Orthorhombic NaLa2O3H from first principles

This crystal was modelled from LiLa2O3H (Immm) by replacing Li by Na.

VASP relaxed the cell in r2SCAN, with PBE PAW potentials (H, O, Na_pv, La), a 520 eV cutoff, Gaussian smearing of 0.1 eV. That geometry also served for the hybrid HSE06 (VASP). A copy was also relaxed with PBEsol (Quantum ESPRESSO).

Computing times, on virtual CPUs of a shared AMD EPYC server
Method | k-points | One run
r2SCAN (VASP) | 10×10×10 | not given
PBEsol (Quantum ESPRESSO) | 10×10×10 | 3.4 min on 8 CPUs
r2SCAN+rVV10 (VASP) | 10×10×10 | not given
TASK (VASP) | 10×10×10 | not given
HSE06 (VASP) | 10×10×10 | not given
RPA@r2SCAN (VASP) | n/a | not given
One run is the wall time to compute the 7-atom cell from scratch, at fixed geometry with those k-points, plus any analysis of its bands, orbitals and charges, which differs between methods. HSE06 (VASP) takes its exact exchange from every second k-point along each axis. The RPA's time for a cell covers about twenty starts of its program, on the primitive cell and several k-meshes, which count as one run.

A machine-learned potential finds that this structure, once disturbed, distorts and gains at least 120 meV per atom.

{"space_group": "Immm (No. 71)", "abc_angstrom": [3.709, 4.092, 12.709], "angles": [90, 90, 90], "sites": [["H", "2b", 0.5, 0, 0], ["Na", "2a", 0, 0, 0], ["O", "2d", 0, 0.5, 0], ["O", "4i", 0, 0, 0.1836], ["La", "4i", 0, 0, 0.3617]]}

Na has 2 H at 1.85 and 4 O at 2.05 to 2.33 Å; La has 7 O at 2.26 to 2.82 Å.

The RPA's numerical error is about 5 meV per atom in a crystal with a clear gap and 15 in one without, or at times three times that, so it doesn't resolve smaller differences. In RPA@r2SCAN (VASP), at the r2SCAN geometry, this crystal's formation energy from the elements is −2.448 eV/atom.

Property | r2SCAN | HSE06 | PBEsol
Band gap (eV) | 2.81 | 3.65 | 2.28
Formation energy (eV/atom) | −2.561 | n/a | −2.323
Volume per atom (Å³) | 13.78 | n/a | 13.53
Harmonic-mean electron mass (m_e) | 0.872 | n/a | n/a
Harmonic-mean hole mass (m_e) | 2.68 | n/a | n/a

In r2SCAN the gap is indirect; the valence edge is mainly O p and H s; the conduction edge is mainly La d and La f. TASK in the program VASP disagrees on the harmonic-mean hole mass, giving 3.57 m_e. The Bethe-Salpeter method HSE06+BSE in the program VASP has no result, as it failed a test of convergence.